Computed properties of Na12Zn2SeS7 (P3m1)

This crystal was derived from Na6ZnSe4 (P63mc) by replacing 87.5% of the Se by S in an ordered pattern.

How was it computed?
r2SCAN: meta-GGA DFT (VASP), gave the structure
HSE06@PBE: hybrid DFT (GPAW), at the r2SCAN geometry
PBEsol: plane-wave DFT (Quantum ESPRESSO), relaxed for itself

Computing times, on virtual CPUs of a shared server
Method | k-points | One run
r2SCAN (VASP) | 3×3×3 | not given
r2SCAN (GPAW) | 3×3×3 | 13 min on 8 CPUs
PBEsol (Quantum ESPRESSO) | 3×3×3 | not given
HSE06@PBE (GPAW) | 2×2×2 | 2.7 min on 4 CPUs
One run is the wall time to compute the 22-atom cell from scratch, at fixed geometry with those k-points, plus any analysis of its bands, orbitals and charges, which differs between methods.

The formation energy's elemental references include the S8 molecule.

Where are the atoms?
Trigonal, P3m1 (No. 156), with a = 8.902 Å, c = 6.905 Å
Na 3d (0.1468, 0.2936, 0.538), 3d (0.2904, 0.1452, 0.037), 3d (0.5263, 0.0526, 0.370), 3d (0.0597, 0.5299, 0.868)
Zn 1b (1/3, 2/3, 0.247), 1c (2/3, 1/3, 0.736)
S 1b (1/3, 2/3, 0.593), 3d (0.1880, 0.3759, 0.143), 3d (0.3740, 0.1870, 0.641)
Se 1c (2/3, 1/3, 0.097)

What is known of its stability?
At 0 K, the machine-learned potential PET-OMat-S finds no imaginary vibration at the zone centre.

What does the calculation predict?
Property | r2SCAN | HSE06@PBE | PBEsol
Band gap (eV) | 2.64 | 3.06 | 1.99
Formation energy (eV/atom) | −1.253 | n/a | −1.048
Volume per atom (Å³) | 21.54 | n/a | 21.50
Harmonic-mean electron mass (m_e) | 0.295 | n/a | n/a
Harmonic-mean hole mass (m_e) | 0.85 | n/a | n/a

In r2SCAN the gap is direct; the valence edge is mainly S p; the conduction edge is mainly S s, Na s and Zn s.